Relaxed structures: Sr4MgZn3

The Mg and Zn atoms of Sr4MgZn3 were arranged in different patterns on the sites that they share. All patterns used one cell of 16 atoms with 8 of these sites, and the atoms and the lattice relaxed.

Sr4MgZn3 (P4/mmm), relaxed in r2SCAN (VASP):
{"group": "P4/mmm", "cell": {"a": 5.527, "c": 8.107}, "sites": [["Mg", "1a", 0, 0, 0], ["Sr", "4i", 0, 0.5, 0.262], ["Zn", "1b", 0, 0, 0.5], ["Zn", "1c", 0.5, 0.5, 0], ["Zn", "1d", 0.5, 0.5, 0.5]]}

Sr4MgZn3 (P4/mmm), relaxed in PBEsol (VASP):
{"group": "P4/mmm", "cell": {"a": 5.442, "c": 7.988}, "sites": [["Mg", "1a", 0, 0, 0], ["Sr", "4i", 0, 0.5, 0.262], ["Zn", "1b", 0, 0, 0.5], ["Zn", "1c", 0.5, 0.5, 0], ["Zn", "1d", 0.5, 0.5, 0.5]]}

Sr4MgZn3 (I41/amd), relaxed in PBEsol (VASP):
{"group": "I4_1/amd", "origin": 2, "cell": {"a": 7.826, "c": 15.437}, "sites": [["Mg", "4b", 0, 0.25, 0.375], ["Sr", "16f", 0.2359, 0, 0], ["Zn", "4a", 0, 0.25, 0.875], ["Zn", "8e", 0, 0.25, 0.135]]}

Sr4MgZn3 (I4/mmm), relaxed in PBEsol (VASP):
{"group": "I4/mmm", "cell": {"a": 7.813, "c": 15.495}, "sites": [["Mg", "4e", 0, 0, 0.1154], ["Sr", "8f", 0.25, 0.25, 0.25], ["Sr", "8h", 0.2359, 0.2359, 0.5], ["Zn", "4e", 0, 0, 0.3663], ["Zn", "8g", 0, 0.5, 0.1245]]}

Sr4MgZn3 (Cmmm), relaxed in r2SCAN (VASP):
{"group": "Cmmm", "cell": {"a": 8.022, "b": 15.807, "c": 3.892}, "sites": [["Mg", "2a", 0, 0, 0], ["Sr", "8q", 0.2355, 0.3699, 0.5], ["Zn", "2b", 0, 0.5, 0], ["Zn", "4i", 0, 0.2394, 0]]}

Sr4MgZn3 (Cmmm), relaxed in PBEsol (VASP):
{"group": "Cmmm", "cell": {"a": 7.942, "b": 15.543, "c": 3.824}, "sites": [["Mg", "2a", 0, 0, 0], ["Sr", "8q", 0.2352, 0.3698, 0.5], ["Zn", "2b", 0, 0.5, 0], ["Zn", "4i", 0, 0.2396, 0]]}
